TiPdB (P-3m1)

This crystal was built from TiAuB (P-3m1) by replacing Au by Pd.

How was it computed?
Our DFT code relaxed the cell in r2SCAN, with our DFT code's soft PAW datasets, plane waves to 500 eV, Gaussian smearing of 0.1 eV. A copy was also relaxed with PBEsol (our DFT code).

Computing times, on virtual CPUs of a shared AMD EPYC server
Method | k-points | One run
r2SCAN (our DFT code) | 15×15×4 | 53 s on 1 CPU
PBEsol (our DFT code) | 15×15×4 | 28 s on 1 CPU
mBEEF (VASP) | 15×15×4 | not given
r2SCAN+rVV10 (our DFT code) | 15×15×4 | 36 s on 1 CPU
HSE06 (our DFT code) | 12×12×3 | 70 s on 4 CPUs
HISS (our DFT code) | 12×12×3 | 39 s on 4 CPUs
RPA@r2SCAN (VASP) | n/a | not given
One run is the wall time to compute the 6-atom cell from scratch, at fixed geometry with those k-points, plus any analysis of its bands, orbitals and charges, which differs between methods. The RPA's time for a cell covers about twenty starts of its program, on the primitive cell and several k-meshes, which count as one run.

The plasma energy is the unscreened one, from the bands' slopes on the Fermi surface, which was sampled on a fine grid of its own, and not on the k-mesh. It is not the plasmon's energy, which is shifted by transitions between bands. Among metals that have been measured, Drude fits to optical data mostly come within 10% of such values for simple and noble metals. They are up to about 40% lower for transition metals and their compounds, and lower still for strongly correlated ones. The mean over directions is a root mean square, and can be far from the value in any one direction: here the values in the basal plane and along c differ by a factor of up to 3.3. The resistivity is only the part that phonons cause in a perfect, ordered crystal, by the Boltzmann equation with harmonic phonons and no thermal expansion. In tests, half of 74 compounds measured 1.1 to 2 times r2SCAN's value, or 1.2 to 2.1 times PBEsol's, in part from their defects. A quarter measured more, carbides often several times as much, and a few about a third less than was computed. The mean over directions is the inverse of the mean conductivity, and is near a polycrystal's value.

Where are the atoms?
The crystal is trigonal (P-3m1). Its primitive cell in fractional coordinates:
a, b, c = 2.958, 2.958, 9.612 Å; α, β, γ = 90°, 90°, 120°
B 0.3333 0.6667 0.9986
B 0.6667 0.3333 0.0014
Ti 0 0 0.1653
Ti 0 0 0.8347
Pd 0.3333 0.6667 0.3803
Pd 0.6667 0.3333 0.6197

What is known of its stability?
At 0 K, r2SCAN finds no imaginary vibration in a supercell of 300 atoms. The RPA's numerical error is about 5 meV per atom in a crystal with a clear gap and 15 in one without, or at times three times that, so it doesn't resolve smaller differences. In RPA@r2SCAN (VASP), at the r2SCAN geometry, this crystal's formation energy from the elements is −0.729 eV/atom.

What does the calculation predict?
Property | r2SCAN | PBEsol
Formation energy (eV/atom) | −0.768 | −0.763
Volume per atom (Å³) | 12.14 | 11.89
Resistivity from phonons at 300 K (mean over directions), in μΩ cm | 7.9 | 7.5
Drude plasma energy (mean over directions), in eV | 5.12 | 5.05

It has no band gap in r2SCAN, and the states at the Fermi level are mainly Ti d and Pd d. It has none in HSE06 or HISS either.